Monoclinic Ru3RhCo2Al6 from first principles

The starting structure is that of CoAl (Pm-3m), with 1/2 of the Co replaced by Ru and 1/6 of the Co replaced by Rh in one ordered arrangement.

Method
VASP relaxed the cell in PBEsol, with PBE PAW potentials (Al, Co, Ru_pv, Rh_pv), a 450 eV cutoff, Gaussian smearing of 0.1 eV. That geometry also served for r2SCAN (VASP). A copy was also relaxed with the machine-learned potential MACE-MPA-0.

Computing times, on virtual CPUs of a shared server
Method | k-points | One run
PBEsol (VASP) | 5×10×4 | 2 min on 4 CPUs
r2SCAN (VASP) | 5×10×4 | 5.1 min on 4 CPUs
MACE-MPA-0 | n/a | under 1 s on 1 CPU
One run is the wall time to compute the 12-atom cell from scratch, at fixed geometry with those k-points, plus any analysis of its bands, orbitals and charges, which differs between methods.

The density of states is a broadened average over interpolated bands, and can be 20% or more from the value at the Fermi level itself. The properties listed below are for a state with no moment on Co.

Structure
data_Ru3RhCo2Al6
_symmetry_space_group_name_H-M 'P2/m'
_symmetry_Int_Tables_number 10
_cell_length_a 6.553
_cell_length_b 2.93
_cell_length_c 8.29
_cell_angle_alpha 90
_cell_angle_beta 108.44
_cell_angle_gamma 90
loop_
_atom_site_label
_atom_site_fract_x
_atom_site_fract_y
_atom_site_fract_z
Al1 0.0042 0 0.7496
Al2 0.3328 0 0.5878
Al3 0.3427 0 0.0817
Co1 0.6669 0.5 0.1617
Ru1 0 0.5 0.5
Ru2 0.3355 0.5 0.3302
Rh1 0 0.5 0

Properties
Method | Formation energy (eV/atom) | Volume per atom (Å³) | Bulk modulus (GPa) | Density of states within 0.4 eV of E_F (states/eV per atom)
PBEsol | −0.712 | 12.58 | n/a | 0.50
MACE-MPA-0 | −0.719 | 13.00 | 188 | n/a
r2SCAN | n/a | n/a | n/a | 0.44

It has no band gap in PBEsol, and the states at the Fermi level are mainly Ru d and Co d.

Stability
At 0 K, MACE-MPA-0 finds no imaginary vibration in a supercell of 24 atoms.